Fe2Co2Pd (I4mm)

Fe2Co2Pd was built from Fe2Co2Ni (I4mm; itself made from Fe by substitution) by replacing Ni by Pd.

Method
The geometry is from LDA (VASP, 500 eV cutoff) under symmetry constraints. Single-point runs followed with rSCAN (VASP). Values from the machine-learned potential MACE-MPA-0 follow a separate relaxation.

Computing times, on virtual CPUs of a shared server
Method | k-points | One run
LDA (VASP) | 14×14×14 | 1.7 min on 6 CPUs
rSCAN (VASP) | 14×14×14 | 11 min on 6 CPUs
MACE-MPA-0 | n/a | under 1 s on 1 CPU
One run is the wall time to compute the 5-atom cell from scratch, at fixed geometry with those k-points, plus any analysis of its bands, orbitals and charges, which differs between methods.

The cell's proportions changed by 25% as it relaxed. The density of states is a broadened average over interpolated bands, and can be 20% or more from the value at the Fermi level itself. The spins were started parallel, and another order may lie lower.

Structure
Tetragonal, I4mm (No. 107), with a = 2.706 Å, c = 15.510 Å
Fe 2a (0, 0, 0.0130), 2a (0, 0, 0.1978)
Co 2a (0, 0, 0.6061), 2a (0, 0, 0.7842)
Pd 2a (0, 0, 0.3989)

Properties
Property | LDA | MACE-MPA-0 | rSCAN
Formation energy (eV/atom) | 0.059 | 0.004 | n/a
Spin moment per atom (μB) | 1.75 | n/a | 1.92
Volume per atom (Å³) | 11.36 | 12.53 | n/a
Bulk modulus (GPa) | n/a | 177 | n/a
Density of states at E_F (states/eV per atom) | 0.81 | n/a | 0.46

It has no band gap in LDA, and the states at the Fermi level are mainly Co d and Fe d.

Stability
At 0 K, MACE-MPA-0 finds no imaginary vibration in a supercell of 80 atoms. In LDA it is unstable against its elements.